Relaxed structures: Cd5Se2Te3

Films of Cd5Se2Te3 with (100) faces were cut to different thicknesses. Each has the bulk's composition, and bare surfaces. Indices refer to the conventional cell of the ordered crystal (I-4m2). On the cubic axes of the simpler crystal in which Se and Te aren't told apart, (100) is of the type {110}. The in-plane lattice was held at the bulk's, and all atoms relaxed.

The (100) surface of Cd5Se2Te3 (I-4m2), 4.5 Å film, relaxed in PBEsol:
20
Lattice="4.4838 0 0 0 31.4902 0 0 0 15.2421" pbc="T T F"
Te 0 1.853 6.185
Te 0 8.085 6.215
Te 0 14.342 6.187
Se 0 20.739 6.336
Se 0 27.007 6.352
Cd 2.242 21.745 7.248
Cd 2.242 3.019 7.284
Cd 2.242 9.264 7.298
Cd 2.242 15.519 7.282
Cd 2.242 28.005 7.274
Cd 0 25.009 7.944
Cd 0 5.999 7.994
Cd 0 12.26 7.968
Cd 0 18.764 7.958
Cd 0 31.264 7.96
Se 2.242 4.994 8.906
Se 2.242 11.262 8.89
Te 2.242 23.83 9.027
Te 2.242 17.598 9.057
Te 2.242 30.088 9.055

The (100) surface of Cd5Se2Te3 (I-4m2), 6.7 Å film, relaxed in PBEsol:
30
Lattice="4.4838 0 0 0 31.4902 0 0 0 17.4842" pbc="T T F"
Te 0 7.878 6.246
Te 0 13.963 6.236
Te 0 1.75 6.268
Se 0 20.465 6.427
Se 0 26.805 6.43
Cd 2.242 3.132 7.019
Cd 2.242 9.254 7.007
Cd 2.242 15.367 6.953
Cd 2.242 21.669 6.973
Cd 2.242 28.009 6.981
Cd 0 0.411 8.742
Se 2.242 5.077 8.742
Cd 0 6.583 8.742
Se 2.242 11.188 8.742
Cd 0 12.694 8.742
Te 2.242 17.478 8.742
Cd 0 19.208 8.742
Te 2.242 23.812 8.742
Cd 0 25.539 8.742
Te 2.242 30.16 8.742
Cd 2.242 3.132 10.465
Cd 2.242 9.254 10.477
Cd 2.242 15.367 10.531
Cd 2.242 21.669 10.511
Cd 2.242 28.009 10.503
Se 0 20.465 11.057
Se 0 26.805 11.054
Te 0 1.75 11.216
Te 0 7.878 11.238
Te 0 13.963 11.248

The (100) surface of Cd5Se2Te3 (I-4m2), 9.0 Å film, relaxed in PBEsol:
40
Lattice="4.4838 0 0 0 31.4902 0 0 0 19.7263" pbc="T T F"
Se 0 26.828 6.007
Te 0 2.029 6.173
Se 0 20.302 6.218
Te 0 13.827 6.464
Te 0 8.013 6.568
Cd 2.242 27.946 6.721
Cd 2.242 21.478 6.828
Cd 2.242 3.197 7.255
Cd 2.242 15.201 7.268
Cd 2.242 9.254 7.569
Cd 0 25.386 8.177
Cd 0 0.262 8.309
Te 2.242 23.718 8.445
Cd 0 19.058 8.507
Te 2.242 30.061 8.5
Cd 0 6.454 8.862
Te 2.242 17.408 8.912
Cd 0 12.591 8.952
Se 2.242 4.992 9.111
Se 2.242 11.154 9.319
Se 0 26.899 10.407
Se 0 20.738 10.616
Te 0 1.663 10.815
Cd 2.242 28.336 10.774
Cd 2.242 22.199 10.864
Cd 2.242 3.313 11.219
Te 0 14.316 11.226
Te 0 7.973 11.281
Cd 2.242 16.007 11.418
Cd 2.242 9.641 11.55
Cd 0 24.999 12.157
Cd 0 18.942 12.471
Cd 0 30.946 12.459
Cd 0 5.733 12.898
Cd 0 12.201 13.005
Te 2.242 23.758 13.158
Te 2.242 29.572 13.262
Se 2.242 4.557 13.508
Te 2.242 17.774 13.553
Se 2.242 11.083 13.719
